Relaxed structures: Ga2SbSe4

In Ga2SbSe4, a fraction x of the Se atoms was replaced by Te. Every composition used one cell of 7 atoms with 4 of these sites, and the atoms and the lattice relaxed.

Ga2SbSe4 (I4/m), relaxed in LDA (CP2K):
{"group": "I4/m", "cell": {"a": 7.403, "c": 6.244}, "sites": [["Ga", "4d", 0, 0.5, 0.25], ["Sb", "2a", 0, 0, 0], ["Se", "8h", 0.1622, 0.3098, 0.5]]}

Ga2SbTeSe3 (Cm), relaxed in PBEsol (our DFT code):
{"group": "Cm", "cell": {"a": 10.247, "b": 6.363, "c": 7.335, "beta": 130.57}, "sites": [["Ga", "4b", 0.004, 0.2497, 0.5079], ["Sb", "2a", 0.4929, 0.5, 0.9996], ["Se", "2a", 0.1475, 0.5, 0.8412], ["Se", "2a", 0.1845, 0, 0.5108], ["Se", "2a", 0.3223, 0.5, 0.5039], ["Te", "2a", 0.3448, 0, 0.1286]]}

Ga2SbTeSe3 (Cm), relaxed in HSE06 (our DFT code):
{"group": "Cm", "cell": {"a": 10.634, "b": 6.462, "c": 7.597, "beta": 131.21}, "sites": [["Ga", "4b", 0.0044, 0.2476, 0.5082], ["Sb", "2a", 0.4953, 0.5, 0.998], ["Se", "2a", 0.1504, 0.5, 0.8246], ["Se", "2a", 0.1709, 0, 0.4991], ["Se", "2a", 0.3374, 0.5, 0.5201], ["Te", "2a", 0.3372, 0, 0.1417]]}

Ga2SbTe2Se2 (Cm), relaxed in PBEsol (our DFT code):
{"group": "Cm", "cell": {"a": 10.937, "b": 6.459, "c": 7.724, "beta": 134.81}, "sites": [["Ga", "4b", 0.0087, 0.2502, 0.5091], ["Sb", "2a", 0.4992, 0.5, 0.9887], ["Se", "2a", 0.1651, 0.5, 0.4865], ["Se", "2a", 0.1841, 0, 0.8431], ["Te", "2a", 0.3036, 0.5, 0.13], ["Te", "2a", 0.3305, 0, 0.5335]]}

Ga2SbTe2Se2 (Cm), relaxed in HSE06 (our DFT code):
{"group": "Cm", "cell": {"a": 11.298, "b": 6.565, "c": 8.008, "beta": 134.85}, "sites": [["Ga", "4b", 0.491, 0.2499, 0.4916], ["Sb", "2a", 0.0029, 0, 0.0003], ["Se", "2a", 0.3317, 0.5, 0.4885], ["Se", "2a", 0.3338, 0, 0.1742], ["Te", "2a", 0.1714, 0.5, 0.8565], ["Te", "2a", 0.1782, 0, 0.4973]]}

Ga2SbTe2Se2 (Cm), relaxed in LDA (CP2K):
{"group": "Cm", "cell": {"a": 10.883, "b": 6.438, "c": 7.682, "beta": 134.78}, "sites": [["Ga", "4b", 0.0089, 0.2502, 0.5093], ["Sb", "2a", 0.4984, 0.5, 0.9871], ["Se", "2a", 0.164, 0.5, 0.4843], ["Se", "2a", 0.1847, 0, 0.8432], ["Te", "2a", 0.3033, 0.5, 0.1318], ["Te", "2a", 0.3318, 0, 0.535]]}

Ga2SbTe3Se (Cm), unstable to distortion according to a learned potential, relaxed in PBEsol (our DFT code):
{"group": "Cm", "cell": {"a": 10.634, "b": 6.573, "c": 7.569, "beta": 131.21}, "sites": [["Ga", "4b", 0.4954, 0.251, 0.5009], ["Sb", "2a", 0.4965, 0.5, 0.9917], ["Se", "2a", 0.3214, 0.5, 0.4933], ["Te", "2a", 0.1546, 0.5, 0.8673], ["Te", "2a", 0.1933, 0, 0.51], ["Te", "2a", 0.3434, 0, 0.1359]]}

Ga2SbTe3Se (Cm), unstable to distortion according to a learned potential, relaxed in HSE06 (our DFT code):
{"group": "Cm", "cell": {"a": 11.064, "b": 6.688, "c": 7.853, "beta": 132.0}, "sites": [["Ga", "4b", 0.4953, 0.2536, 0.5008], ["Sb", "2a", 0.0014, 0, 0.9981], ["Se", "2a", 0.3363, 0.5, 0.5055], ["Te", "2a", 0.1571, 0.5, 0.85], ["Te", "2a", 0.1789, 0, 0.4954], ["Te", "2a", 0.3357, 0, 0.1494]]}
